Crystal record: Sm3NiCrO8 (P-1)

The starting structure is that of Sr3Cr2O8 (P-1), with Sr replaced by Sm, and the Cr on one of its sites replaced by Ni.

VASP relaxed the atoms and the lattice in PBE+U, with PBE PAW potentials (O, Cr_pv, Ni_pv, Sm_3), a 520 eV cutoff, Gaussian smearing of 0.05 eV, U = 3.7 eV on Cr d, U = 6.2 eV on Ni d and 4×4×3 k-points along the computed cell's own vectors. r2SCAN was run once at that geometry, with no U, from the same starting spins. Its potential for Cr has the 3p shell in the core. The spins are collinear and spin–orbit coupling is left out, so no moment has an orbital part. An atom's moment is the part within a sphere round it, so the atoms' moments needn't add up to the cell's. In a test, such moments on V to Ni lay typically 0.2 to 0.4 μB from measured ordered moments. In a test, a search of spin orders like the one below ended with antiparallel spins for three in four known antiferromagnets, and with parallel ones for seven in eight ferromagnets.

Computing times, on virtual CPUs of a shared server
Method | k-points | Work | Runs | Total CPU time
PBE+U (VASP) | 4×4×3 | 1 cell of 26 atoms, relaxed | 8 | 24 h
r2SCAN (VASP) | 4×4×3 | 1 cell of 26 atoms, fixed geometry | 1 | 2.7 h
A total includes any relaxation, mostly from another method's geometry, and further runs for band edges, spin states, other properties or references, whose cells and meshes can differ.

The atoms moved far, or the cell changed much in shape, as it relaxed. So its bonds may not be those of the starting structure. The 4f electrons of Sm are frozen in the core, as in Sm³⁺, so no computed moment includes theirs. By Hund's rules the free ion has 0.71 μB, from spin and orbit together, and a crystal's field can lower that. The PBE+U formation energy is against the pure elements, each relaxed by the same method but with no U on Cr or Ni. It includes the fitted corrections of Wang et al. (2021) that the Materials Project uses: −0.687 eV for each O, −1.999 eV for each Cr and −2.541 eV for each Ni. In a test on known compounds, such values lay typically 0.05 eV per atom from measured enthalpies, and over 0.18 in one case of ten. It doesn't show whether the crystal is stable against other compounds.

Net spin moment of the 26-atom cell, without the 4f electrons of Sm: PBE+U gives 10.00 μB, r2SCAN gives 10.01 μB
Formation energy: PBE+U gives −2.798 eV/atom
Volume: PBE+U gives 13.07 Å³ per atom

In PBE+U the state given has parallel spins, and a gap at the computed k-points. Its spins started with sizes of 4 μB on Cr and 3 μB on Ni. The crystal was first relaxed from a start with parallel spins, and two other patterns of signs were then tried at that geometry. The first state is the one given. The nearest other had antiparallel spins that cancel, and lay within 1 meV per atom of Cr or Ni of it, above or below. So small a difference leaves the true order open. The relaxation kept the symmetry of the atoms and their starting spins. Any distortions of under 0.02 Å were then averaged out.

The crystal is triclinic (P-1). Its 26-atom cell in fractional coordinates:
a, b, c = 5.681, 7.037, 8.976 Å; α, β, γ = 108.79°, 90.12°, 90.16°
O 0.7011 0.1758 0.1395
O 0.2803 0.5667 0.5163
O 0.7197 0.4333 0.4837
O 0.2989 0.8242 0.8605
O 0.5642 0.0108 0.3362
O 0.9874 0.4716 0.8031
O 0.0953 0.9386 0.1929
O 0.5 0.4301 0.7698
O 0.6847 0.7368 0.0098
O 0.1435 0.1816 0.4996
O 0.8565 0.8184 0.5004
O 0.3153 0.2632 0.9902
O 0.0126 0.5284 0.1969
O 0.4358 0.9892 0.6638
O 0.5 0.5699 0.2302
O 0.9047 0.0614 0.8071
Cr 0.2234 0.0526 0.8291
Cr 0.7766 0.9474 0.1709
Ni 0.7787 0.5747 0.3506
Ni 0.2213 0.4253 0.6494
Sm 0.6672 0.7219 0.7202
Sm 0.3328 0.2781 0.2798
Sm 0.7504 0.1685 0.581
Sm 0.2582 0.6313 0.0152
Sm 0.7418 0.3687 0.9848
Sm 0.2496 0.8315 0.419

Spin moments in μB, without the 4f electrons of Sm, in the same order of atoms:
PBE+U: 0.00 0.23 0.23 0.00 −0.01 0.16 −0.02 0.15 −0.03 0.19 0.19 −0.03 0.16 −0.01 0.15 −0.02 2.00 2.00 2.04 2.04 0.01 0.01 0.02 0.02 0.02 0.02
r2SCAN: 0.03 0.28 0.28 0.03 0.01 0.19 0.00 0.18 0.00 0.23 0.23 0.00 0.19 0.01 0.18 0.00 1.88 1.88 1.88 1.88 0.00 0.00 0.02 0.02 0.02 0.02